Relaxed structures: AlIn2Ga2P5

In AlIn2Ga2P5, one P atom in 25 (next to 4 In) was replaced by Ge or As. All runs used one cell of 50 atoms, in which the atoms and the lattice relaxed.

Ge substituting for P (next to 4 In) in AlIn2Ga2P5 (I-4m2), 1 in 25, spin-polarized, relaxed in PBE:
{"group": "I-4", "cell": {"a": 8.96, "c": 28.787}, "sites": [["Al", "2b", 0, 0, 0.5], ["Al", "8g", 0.0998, 0.3002, 0.9998], ["Ga", "4e", 0, 0, 0.0926], ["Ga", "8g", 0.0988, 0.3003, 0.4068], ["Ga", "8g", 0.1001, 0.2995, 0.5936], ["Ge", "2d", 0, 0.5, 0.75], ["In", "4e", 0, 0, 0.3047], ["In", "8g", 0.1004, 0.2989, 0.8063], ["In", "8g", 0.1019, 0.3003, 0.1952], ["P", "4f", 0, 0.5, 0.1402], ["P", "4f", 0, 0.5, 0.5467], ["P", "8g", 0.0985, 0.8002, 0.2497], ["P", "8g", 0.1003, 0.7993, 0.0461], ["P", "8g", 0.1004, 0.802, 0.8607], ["P", "8g", 0.1006, 0.7997, 0.4539], ["P", "8g", 0.101, 0.8021, 0.6394]]}

As substituting for P (next to 4 In) in AlIn2Ga2P5 (I-4m2), 1 in 25, relaxed in PBE:
{"group": "I-4", "cell": {"a": 8.983, "c": 28.624}, "sites": [["Al", "2b", 0, 0, 0.5], ["Al", "8g", 0.1, 0.3, 0], ["As", "2d", 0, 0.5, 0.75], ["Ga", "4e", 0, 0, 0.0932], ["Ga", "8g", 0.0992, 0.3002, 0.4066], ["Ga", "8g", 0.0999, 0.3001, 0.5936], ["In", "4e", 0, 0, 0.3046], ["In", "8g", 0.1012, 0.3007, 0.1953], ["In", "8g", 0.1024, 0.295, 0.8061], ["P", "4f", 0, 0.5, 0.1402], ["P", "4f", 0, 0.5, 0.5464], ["P", "8g", 0.0981, 0.7997, 0.2499], ["P", "8g", 0.1002, 0.8014, 0.6398], ["P", "8g", 0.1003, 0.7997, 0.0463], ["P", "8g", 0.1004, 0.8, 0.4537], ["P", "8g", 0.1008, 0.8011, 0.8602]]}
